Crystal record: Fe2MnNi (Fm-3m)

Fe2MnNi was derived from Fe2CoPt (Fm-3m; itself made from CoFe by substitution) by replacing Co by Mn, then replacing Pt by Ni.

Structure relaxed by r2SCAN in our DFT code. Relaxed separately: the hybrid HSE06 (our DFT code) and PBEsol (our DFT code).

Computing times, on virtual CPUs of a shared AMD EPYC server
Method | k-points | One run
r2SCAN (our DFT code) | 10×10×10 | 26 s on 1 CPU
r2SCAN (VASP) | 10×10×10 | not given
PBEsol (our DFT code) | 10×10×10 | 17 s on 1 CPU
revTPSS (VASP) | 10×10×10 | not given
MS-PBEl (VASP) | 10×10×10 | not given
HSE06 (our DFT code) | 8×8×8 | 61 s on 6 CPUs
RPA@PBEsol (VASP) | n/a | not given
PBEsol+DMFT (w2dynamics) | 18×18×18 | not given
One run is the wall time to compute the 4-atom cell from scratch, at fixed geometry with those k-points, plus any analysis of its bands, orbitals and charges, which differs between methods. The RPA's time for a cell covers about twenty starts of its program, on the primitive cell and several k-meshes, which count as one run. DMFT's k-points and times are for primitive cells, which can have fewer atoms, and one run covers its bands and all the iterations of its loop.

A machine-learned potential finds that this structure, once disturbed, distorts and gains at least 132 meV per atom. r2SCAN tends to overstate a metal's moments. The formation energy's elemental references include antiferromagnetic fcc Mn. HSE06 tends to make a metal's bands too wide and its moments too large, so a GGA is often nearer to measurement. Bulk Fe2MnNi was computed with parallel spins. At its relaxed geometry under PBEsol, the lower of two antiparallel starts ends within 15 meV per magnetic atom, so the true order is left open. That test may not hold for r2SCAN, which finds much larger moments.

The crystal is cubic, Fm-3m (No. 225), with a = 5.770 Å. Its sites are Fe 8c (1/4, 1/4, 1/4); Mn 4a (0, 0, 0); Ni 4b (0, 0, 1/2).

Formation energy (eV/atom): r2SCAN gives 0.108, HSE06 gives 0.140, PBEsol gives 0.173
Spin moment per atom (μB): r2SCAN gives 2.50, HSE06 gives 2.89, PBEsol gives 1.68
Volume per atom (Å³): r2SCAN gives 12.01, HSE06 gives 13.14, PBEsol gives 10.91
Bulk modulus (GPa): HSE06 gives 111, PBEsol gives 177

It has no band gap in r2SCAN, and the states at the Fermi level are mainly Fe d and Mn d. It has none in HSE06 either. The machine-learned potential SevenNet-l3i5 disagrees on the formation energy, giving −0.013 eV/atom. Dynamical mean-field theory (PBEsol+DMFT in w2dynamics; U = 6.6 eV and J = 0.82 eV on Fe d; U = 6 eV and J = 0.76 eV on Mn d; U = 8.5 eV and J = 0.93 eV on Ni d) describes the paramagnet at 600 K. Such results depend on U and J. The paramagnet is a bad metal, in which d electrons of Fe and Mn scatter too strongly to form quasiparticles, so it has no mass enhancement. It has unscreened d moments of up to 2.8 μB.

At 0 K, PBEsol finds no imaginary vibration at the zone centre, though the machine-learned potential SevenNet-l3i5 finds it unstable against strain. In r2SCAN it is unstable against its elements. The RPA's numerical error is about 5 meV per atom in a crystal with a clear gap and 15 in one without (40 in a magnetic metal), or at times three times that, so it doesn't resolve smaller differences. Its formation energies count from magnetic elements whose own energies can be 0.1 to 0.2 eV per atom off. In RPA@PBEsol (VASP), at the r2SCAN geometry and so with some strain energy, this crystal's formation energy from the elements is 0.093 eV/atom.